Relaxed structures: La2AuGe

The outermost plane of La on both faces of a (110) film of La2AuGe was replaced by Y, Ce or Lu. The film has 16 atoms in its cell. They relaxed, at the in-plane lattice that an earlier step gave it.

A (110) film of La2AuGe, about 10 Å thick (on the ordered crystal's own axes), relaxed in PBEsol:
16
Lattice="5.2543 0 0 0 7.4307 0 0 0 20.882" pbc="T T F"
La 0 1.922 6.433
La 0 5.508 6.433
Ge 2.627 0 6.696
Au 2.627 3.715 6.854
Au 0 0 8.729
Ge 0 3.715 8.964
La 2.627 1.842 9.321
La 2.627 5.589 9.321
La 0 1.874 11.561
La 0 5.557 11.561
Ge 2.627 0 11.918
Au 2.627 3.715 12.153
Au 0 0 14.028
Ge 0 3.715 14.186
La 2.627 1.793 14.449
La 2.627 5.638 14.449

A (110) film of La2AuGe, about 10 Å thick (on the ordered crystal's own axes), relaxed in r2SCAN:
16
Lattice="5.2543 0 0 0 7.4307 0 0 0 20.882" pbc="T T F"
La 0 1.912 6.335
La 0 5.519 6.335
Ge 2.627 0 6.561
Au 2.627 3.715 6.675
Au 0 0 8.718
Ge 0 3.715 8.965
La 2.627 1.847 9.241
La 2.627 5.584 9.241
La 0 1.869 11.641
La 0 5.562 11.641
Ge 2.627 0 11.917
Au 2.627 3.715 12.164
Au 0 0 14.207
Ge 0 3.715 14.321
La 2.627 1.803 14.547
La 2.627 5.627 14.547

A (110) film of La2AuGe, about 10 Å thick (on the ordered crystal's own axes), with Y for the outermost La, relaxed in PBEsol:
16
Lattice="5.2543 0 0 0 7.4307 0 0 0 21.0162" pbc="T T F"
Ge 2.627 0 6.735
Y 0 1.886 6.7
Y 0 5.545 6.7
Au 2.627 3.715 6.925
Au 0 0 8.839
Ge 0 3.715 9.045
La 2.627 1.851 9.37
La 2.627 5.58 9.37
La 0 1.865 11.647
La 0 5.566 11.647
Ge 2.627 0 11.971
Au 2.627 3.715 12.177
Au 0 0 14.091
Y 2.627 1.83 14.316
Ge 0 3.715 14.282
Y 2.627 5.601 14.316

A (110) film of La2AuGe, about 10 Å thick (on the ordered crystal's own axes), with Y for the outermost La, relaxed in r2SCAN:
16
Lattice="5.2543 0 0 0 7.4307 0 0 0 21.0162" pbc="T T F"
Ge 2.627 0 6.621
Y 0 1.883 6.605
Y 0 5.548 6.605
Au 2.627 3.715 6.777
Au 0 0 8.799
Ge 0 3.715 9.041
La 2.627 1.858 9.305
La 2.627 5.573 9.305
La 0 1.858 11.711
La 0 5.573 11.711
Ge 2.627 0 11.976
Au 2.627 3.715 12.217
Au 0 0 14.239
Y 2.627 1.832 14.411
Ge 0 3.715 14.395
Y 2.627 5.598 14.411

A (110) film of La2AuGe, about 10 Å thick (on the ordered crystal's own axes), with Ce for the outermost La, spin-polarized, relaxed in PBEsol:
16
Lattice="5.2543 0 0 0 7.4307 0 0 0 21.0162" pbc="T T F"
Ce 0 1.899 6.584
Ce 0 5.531 6.584
Ge 2.627 0 6.715
Au 2.627 3.715 6.927
Au 0 0 8.814
Ge 0 3.715 9.038
La 2.627 1.833 9.36
La 2.627 5.598 9.36
La 0 1.883 11.656
La 0 5.548 11.656
Ge 2.627 0 11.978
Au 2.627 3.715 12.203
Au 0 0 14.089
Ge 0 3.715 14.301
Ce 2.627 1.816 14.432
Ce 2.627 5.615 14.432

A (110) film of La2AuGe, about 10 Å thick (on the ordered crystal's own axes), with Ce for the outermost La, spin-polarized, relaxed in r2SCAN (doubtful):
16
Lattice="5.2543 0 0 0 7.4307 0 0 0 21.0162" pbc="T T F"
Ce 0 1.88 6.42
Ce 0 5.551 6.42
Ge 2.627 0 6.625
Au 2.627 3.715 6.689
Au 0 0 8.849
Ge 0 3.715 9.033
La 2.627 1.852 9.257
La 2.627 5.578 9.257
La 0 1.863 11.76
La 0 5.568 11.76
Ge 2.627 0 11.984
Au 2.627 3.715 12.167
Au 0 0 14.328
Ge 0 3.715 14.391
Ce 2.627 1.836 14.596
Ce 2.627 5.595 14.596

A (110) film of La2AuGe, about 10 Å thick (on the ordered crystal's own axes), with Lu for the outermost La, relaxed in PBEsol:
16
Lattice="5.2543 0 0 0 7.4307 0 0 0 21.0162" pbc="T T F"
Ge 2.627 0 6.768
Lu 0 1.954 6.776
Lu 0 5.477 6.776
Au 2.627 3.715 6.879
Au 0 0 8.781
Ge 0 3.715 9.1
La 2.627 1.866 9.353
La 2.627 5.565 9.353
La 0 1.849 11.663
La 0 5.581 11.663
Ge 2.627 0 11.916
Au 2.627 3.715 12.236
Au 0 0 14.137
Lu 2.627 1.762 14.24
Ge 0 3.715 14.248
Lu 2.627 5.669 14.24

A (110) film of La2AuGe, about 10 Å thick (on the ordered crystal's own axes), with Lu for the outermost La, relaxed in r2SCAN:
16
Lattice="5.2543 0 0 0 7.4307 0 0 0 21.0162" pbc="T T F"
Ge 2.627 0 6.689
Lu 0 1.971 6.681
Au 2.627 3.715 6.684
Lu 0 5.459 6.681
Au 0 0 8.715
Ge 0 3.715 9.106
La 2.627 1.88 9.275
La 2.627 5.55 9.275
La 0 1.835 11.742
La 0 5.596 11.742
Ge 2.627 0 11.91
Au 2.627 3.715 12.301
Au 0 0 14.332
Lu 2.627 1.744 14.335
Ge 0 3.715 14.327
Lu 2.627 5.687 14.335
